Hexagonal HfReS2Se2 from first principles

HfReS2Se2 was built from MoReS2Se2 (P-6m2; itself made from MoS2 by substitution) by replacing Mo by Hf.

PBE+D3(BJ): plane-wave DFT (GPAW), gave the structure
LDA: plane-wave DFT (VASP), relaxed for itself

Computing times, on virtual CPUs of a shared server
Method | k-points | One run
PBE+D3(BJ) (GPAW) | 12×12×3 | 87 s on 2 CPUs
LDA (VASP) | 12×12×3 | not given
r2SCAN (VASP) | 12×12×3 | not given
One run is the wall time to compute the 6-atom cell from scratch, at fixed geometry with those k-points, plus any analysis of its bands, orbitals and charges, which differs between methods.

The density of states is a broadened average over interpolated bands, and can be 20% or more from the value at the Fermi level itself. The formation energy's elemental references include the S8 molecule.

The crystal is hexagonal (P-6m2). Its primitive cell in POSCAR format:
HfReS2Se2
1.0
3.4244 0 0
-1.7122 2.9656 0
0 0 12.1508
S Se Hf Re
2 2 1 1
Direct
0.6667 0.3333 0.3841
0.6667 0.3333 0.6159
0.3333 0.6667 0.1434
0.3333 0.6667 0.8566
0.6667 0.3333 0
0.3333 0.6667 0.5

Method | Formation energy (eV/atom) | Volume per atom (Å³) | Density of states at E_F (states/eV per atom)
PBE+D3(BJ) | −0.701 | 20.57 | 0.42
LDA | −0.731 | 20.06 | 0.44

It has no band gap in PBE+D3(BJ), and the states at the Fermi level are mainly Re d.